Trigonal Zn7S3Se4 from first principles

The starting structure is that of ZnSe (F-43m), with 3/7 of the Se replaced by S in one ordered arrangement.

Method
The geometry is from r2SCAN (our DFT code, 500 eV cutoff) under symmetry constraints. Values from PBEsol (our DFT code) and the machine-learned potential SevenNet-0 follow a separate relaxation.

Computing times, on virtual CPUs of a shared AMD EPYC server
Method | k-points | One run
r2SCAN (our DFT code) | 7×7×7 | 4.6 min on 1 CPU
r2SCAN (VASP) | 7×7×7 | not given
PBEsol (our DFT code) | 7×7×7 | 3 min on 1 CPU
HLE17 (VASP) | 7×7×7 | not given
r2SCAN+D3(BJ)-ATM (our DFT code) | 7×7×7 | 2.8 min on 2 CPUs
DD-PBE0 (our DFT code) | 4×4×4 | 91 s on 4 CPUs
HSE06 (our DFT code) | 3×3×3 | 90 s on 2 CPUs
HSE06 (VASP) | 3×3×3 | not given
SevenNet-0 | n/a | under 1 s on 1 CPU
One run is the wall time to compute the 14-atom cell from scratch, at fixed geometry with those k-points, plus any analysis of its bands, orbitals and charges, which differs between methods. One run of DD-PBE0 (our DFT code) leaves out the run for its permittivity. Semilocal runs correct the energies, forces and stresses of HSE06 (our DFT code) and HSE06 (VASP) for a coarse k-mesh, and a single run's time leaves them out.

The formation energy's elemental references include the S8 molecule.

Structure
The crystal is trigonal (R3m). Its primitive cell in POSCAR format:
Zn7S3Se4
1.0
-1.9611 -3.3968 0
3.9222 0 0
-1.9611 1.1323 22.4315
S Zn Se
3 7 4
Direct
0.3232 0.6464 0.9695
0.4633 0.9266 0.39
0.0353 0.0706 0.1059
0.0005 0.0011 0.0016
0.2885 0.5771 0.8656
0.5726 0.1451 0.7177
0.8567 0.7133 0.57
0.1406 0.2812 0.4218
0.4287 0.8574 0.286
0.7126 0.4252 0.1378
0.6089 0.2178 0.8267
0.893 0.786 0.679
0.1771 0.3542 0.5313
0.749 0.4981 0.2471

Properties
Property | r2SCAN | PBEsol | SevenNet-0
Formation energy (eV/atom) | −0.899 | −0.726 | −0.750
Bulk modulus (GPa) | n/a | 70 | 64
Shear modulus (GPa) | n/a | 31 | 25

Stability
At 0 K, PBEsol finds no imaginary vibration at the zone centre.